Relaxed structures: CaPtAs

One point defect at a time was put into CaPtAs: Ca vacancy; As vacancy; Pt-on-As antisite. The perfect cell has 24 atoms. Its lattice was held, and the atoms relaxed.

A neutral Ca vacancy in CaPtAs (P-6m2), 24-atom cell, relaxed in r2SCAN (VASP):
{"group": "Amm2", "cell": {"a": 8.297, "b": 8.451, "c": 14.638}, "sites": [["As", "4c", 0.2457, 0, 0.1655], ["As", "4c", 0.2471, 0, 0.6665], ["As", "8f", 0.2463, 0.2485, 0.917], ["Ca", "2a", 0, 0, 0.4994], ["Ca", "2b", 0.5, 0, 0.5004], ["Ca", "2b", 0.5, 0, 0], ["Ca", "4d", 0, 0.2496, 0.2502], ["Ca", "4e", 0.5, 0.2495, 0.7495], ["Pt", "4c", 0.2518, 0, 0.3332], ["Pt", "4c", 0.2518, 0, 0.8326], ["Pt", "8f", 0.2514, 0.2492, 0.5835]]}

A neutral Ca vacancy in CaPtAs (P-6m2), 24-atom cell, relaxed in PBEsol (VASP):
{"group": "Amm2", "cell": {"a": 8.103, "b": 8.439, "c": 14.616}, "sites": [["As", "4c", 0.2412, 0, 0.1651], ["As", "4c", 0.2504, 0, 0.6665], ["As", "8f", 0.2407, 0.2478, 0.9172], ["Ca", "2a", 0, 0, 0.5006], ["Ca", "2b", 0.5, 0, 0.4994], ["Ca", "2b", 0.5, 0, 0.9998], ["Ca", "4d", 0, 0.249, 0.7494], ["Ca", "4e", 0.5, 0.2492, 0.2501], ["Pt", "4c", 0.2514, 0, 0.8327], ["Pt", "4c", 0.2515, 0, 0.3333], ["Pt", "8f", 0.2514, 0.2493, 0.5834]]}

A neutral As vacancy in CaPtAs (P-6m2), 24-atom cell, relaxed in r2SCAN (VASP):
{"group": "P-6m2", "cell": {"a": 8.451, "c": 8.297}, "sites": [["As", "1b", 0, 0, 0.5], ["As", "3j", 0.0076, 0.5038, 0], ["As", "3k", 0.0023, 0.5011, 0.5], ["Ca", "2i", "2/3", "1/3", 0.253], ["Ca", "6n", 0.1651, 0.3303, 0.2477], ["Pt", "1c", "1/3", "2/3", 0], ["Pt", "1d", "1/3", "2/3", 0.5], ["Pt", "3j", 0.352, 0.176, 0], ["Pt", "3k", 0.3349, 0.1674, 0.5]]}

A neutral As vacancy in CaPtAs (P-6m2), 24-atom cell, relaxed in PBEsol (VASP):
{"group": "P-6m2", "cell": {"a": 8.439, "c": 8.103}, "sites": [["As", "1b", 0, 0, 0.5], ["As", "3j", 0.007, 0.5035, 0], ["As", "3k", 0.0026, 0.5013, 0.5], ["Ca", "2i", "2/3", "1/3", 0.2529], ["Ca", "6n", 0.164, 0.3281, 0.2475], ["Pt", "1c", "1/3", "2/3", 0], ["Pt", "1d", "1/3", "2/3", 0.5], ["Pt", "3j", 0.3506, 0.1753, 0], ["Pt", "3k", 0.3351, 0.1675, 0.5]]}

A neutral Pt-on-As antisite in CaPtAs (P-6m2), 24-atom cell, relaxed in r2SCAN (VASP):
{"group": "P-6m2", "cell": {"a": 8.451, "c": 8.297}, "sites": [["As", "1b", 0, 0, 0.5], ["As", "3j", 0.0056, 0.5028, 0], ["As", "3k", 0.0025, 0.5013, 0.5], ["Ca", "2i", "2/3", "1/3", 0.2525], ["Ca", "6n", 0.1635, 0.327, 0.2465], ["Pt", "1a", 0, 0, 0], ["Pt", "1c", "1/3", "2/3", 0], ["Pt", "1d", "1/3", "2/3", 0.5], ["Pt", "3j", 0.3527, 0.1763, 0], ["Pt", "3k", 0.3348, 0.1674, 0.5]]}

A neutral Pt-on-As antisite in CaPtAs (P-6m2), 24-atom cell, relaxed in PBEsol (VASP):
{"group": "P-6m2", "cell": {"a": 8.439, "c": 8.103}, "sites": [["As", "1b", 0, 0, 0.5], ["As", "3j", 0.0049, 0.5024, 0], ["As", "3k", 0.0026, 0.5013, 0.5], ["Ca", "2i", "2/3", "1/3", 0.252], ["Ca", "6n", 0.1631, 0.3262, 0.2468], ["Pt", "1a", 0, 0, 0], ["Pt", "1c", "1/3", "2/3", 0], ["Pt", "1d", "1/3", "2/3", 0.5], ["Pt", "3j", 0.3502, 0.1751, 0], ["Pt", "3k", 0.3346, 0.1673, 0.5]]}
